Triclinic Te2O2I7F from first principles

Te2O2I7F was derived from WOBr4 (I4) by replacing 87.5% of the Br by I in an ordered pattern, then replacing W by Te, then replacing Br by F.

Method
The geometry is from rVV10 (our DFT code, 420 eV cutoff). Single-point runs followed with the hybrid HSE06 (our DFT code) and mTASK (VASP).

Computing times, on virtual CPUs of a shared AMD EPYC server
Method | k-points | One run
rVV10 (our DFT code) | 3×4×4 | 2.5 min on 1 CPU
mTASK (VASP) | 3×4×4 | not given
HSE06 (our DFT code) | 2×2×2 | 53 s on 2 CPUs
DD-r2SCANH (our DFT code) | 2×2×2 | 73 s on 2 CPUs
One run is the wall time to compute the 12-atom cell from scratch, at fixed geometry with those k-points, plus any analysis of its bands, orbitals and charges, which differs between methods. One run of DD-r2SCANH (our DFT code) leaves out the run for its permittivity.

An atom moved by 1.7 Å as the cell relaxed, so its bonds may not be those that it was built with. Spin-orbit coupling is left out of the properties listed below, though the crystal holds I and Te. The formation energy's elemental references include the I2 molecule. mTASK is a more strongly nonlocal form of the meta-GGA TASK, made for the gaps of low-dimensional materials. The geometry comes from the rVV10 functional, which tends to make lattice constants too large, by up to about 3%.

Properties
Property | Method and value
Band gap (eV) | rVV10 gives 1.16, HSE06 gives 1.95, mTASK gives 1.90
Formation energy (eV/atom) | rVV10 gives −0.700
Volume per atom (Å³) | rVV10 gives 36.61
Bulk modulus (GPa) | rVV10 gives 11

In rVV10 the gap is indirect; the valence edge is mainly I p; the conduction edge is mainly I p and Te p. r2SCAN+rVV10 in our DFT code has no result, as its relaxation didn't settle in 14 steps. r2SCAN+rVV10 in the program VASP has no result, as its relaxation didn't settle in 14 steps.

Stability
At 0 K, rVV10 finds no imaginary vibration at the zone centre.

Structure
The crystal is triclinic (P1). Its primitive cell in fractional coordinates:
a, b, c = 8.203, 8.445, 8.163 Å; α, β, γ = 123.35°, 110.8°, 74.08°
O 0.9838 0.1724 0.7489
O 0.9339 0.9739 0.1126
I 0.2674 0.5389 0.0354
I 0.2857 0.7541 0.4832
I 0.3181 0.0557 0.0747
I 0.2709 0.3293 0.6085
I 0.6999 0.3925 0.4479
I 0.7026 0.5877 0.8733
I 0.7128 0.7933 0.3158
F 0.8819 0.3004 0.0921
Te 0.9575 0.031 0.9331
Te 0.9857 0.0708 0.48